Crystal record: V5CrRu10B4 (P4/m)

The starting structure is that of Nb5CrRu10B4 (P4/m), with Nb replaced by V.

Method
VASP relaxed the atoms and the lattice in PBE, with PBE PAW potentials (B, V_pv, Cr_pv, Ru_pv), a 520 eV cutoff, Gaussian smearing of 0.1 eV and 3×3×9 k-points along the computed cell's own vectors. The spins are collinear and spin–orbit coupling is left out, so no moment has an orbital part. An atom's moment is the part within a sphere round it, so the atoms' moments needn't add up to the cell's. In a test, such moments on V to Ni lay typically 0.2 to 0.4 μB from measured ordered moments.

Computing times, on virtual CPUs of a shared Intel Xeon server
Method | k-points | Work | Runs | Total CPU time
PBE (VASP) | 3×3×9 | 1 cell of 20 atoms, relaxed | 2 | 56 min
A total includes any relaxation, mostly from another method's geometry, and further runs for band edges, spin states, other properties or references, whose cells and meshes can differ.

The PBE formation energy is against the pure elements, each relaxed by the same method, and has no fitted corrections. In a test on known compounds, such values lay typically 0.05 eV per atom from measured enthalpies, and over 0.18 in one case of ten. It doesn't show whether the crystal is stable against other compounds.

Results
Property | Method and value
Net spin moment of the 20-atom cell | PBE gives 0.79 μB
Formation energy | PBE gives −0.313 eV/atom
Volume | PBE gives 12.21 Å³ per atom

In PBE the state given has parallel spins, and no gap or one of under 0.1 eV. Its spins started with sizes of 2.5 μB on V and 3 μB on Cr. The crystal was relaxed from a start with parallel spins. No other order was tried, so the true one is left open. The relaxation kept the symmetry of the atoms and their starting spins. Any distortions of under 0.02 Å were then averaged out.

Structure
The crystal is tetragonal, P4/m (No. 83), with a = 9.174 Å, c = 2.901 Å. These and the sites are of the conventional cell, and the computed one has 20 atoms.

Element | Site | Position | Spin moment in PBE (μB)
B | 4j | 0.1245, 0.3762, 0 | 0.00
V | 4j | 0.3232, 0.1769, 0 | −0.09
V | 1a | 0, 0, 0 | 0.02
Cr | 1c | 1/2, 1/2, 0 | 1.20
Ru | 4k | 0.2883, 0.4262, 1/2 | −0.01
Ru | 4k | 0.0733, 0.2119, 1/2 | 0.00
Ru | 2f | 0, 1/2, 1/2 | −0.01